Nb4Ru5Cu (C2/m)

Nb4Ru5Cu was modelled from Nb4Ru5Pt (C2/m) by replacing Pt by Cu.

How was it computed?
The DFT code relaxed the cell in r2SCAN, with the DFT code's soft PAW datasets, plane waves to 500 eV, Gaussian smearing of 0.1 eV. A copy was also relaxed with the hybrid HSE06, PBEsol and the machine-learned potential PET-MAD-S 1.6.

Computing times, on virtual CPUs of a shared AMD EPYC server
Method | k-points | One run
r2SCAN | 9×9×7 | 84 s on 2 CPUs
PBEsol | 9×9×7 | 95 s on 1 CPU
r2SCAN+rVV10 | 9×9×7 | 70 s on 2 CPUs
HSE06 | 9×9×7 | 68 s on 16 CPUs
PET-MAD-S 1.6 | n/a | under 1 s on 1 CPU
One run is the wall time to compute the 10-atom cell from scratch, at fixed geometry with those k-points, plus any analysis of its bands, orbitals and charges, which differs between methods.

HSE06 tends to make a metal's bands too wide and its moments too large, so a GGA is often nearer to measurement. The density of states is a broadened average over interpolated bands, and can be 20% or more from the value at the Fermi level itself.

Where are the atoms?
The crystal is monoclinic (C2/m). Its primitive cell in extended XYZ format, in Å:
10
Lattice="7.2178 -2.126 -0.088 7.2178 2.126 -0.088 -1.8218 0 4.9974" pbc="T T T"
Nb 1.702 0 3.124
Nb 10.911 0 1.698
Nb 5.74 0 0.698
Nb 6.873 0 4.124
Ru 0 0 0
Ru 2.691 0 0.546
Ru 9.923 0 4.276
Ru 4.382 0 3.08
Ru 8.232 0 1.742
Cu -0.911 0 2.499

What does the calculation predict?
Property | r2SCAN | HSE06 | PBEsol | PET-MAD-S 1.6
Formation energy (eV/atom) | −0.222 | −0.326 | −0.161 | −0.213
Volume per atom (Å³) | 15.27 | 15.09 | 14.99 | 15.31
Bulk modulus (GPa) | 241 | n/a | 247 | 203
Density of states at E_F (states/eV per atom) | 0.49 | 0.29 | 0.56 | n/a
Shear modulus (GPa) | 84 | n/a | 83 | 76
Debye temperature from elasticity (K) | 387 | n/a | 383 | 367
Highest phonon at Γ (cm⁻¹) | n/a | n/a | 254 | 239

It has no band gap in r2SCAN, and the states at the Fermi level are mainly Ru d and Nb d. It has none in HSE06 either.

What is known of its stability?
At 0 K, PBEsol finds no imaginary vibration at the zone centre.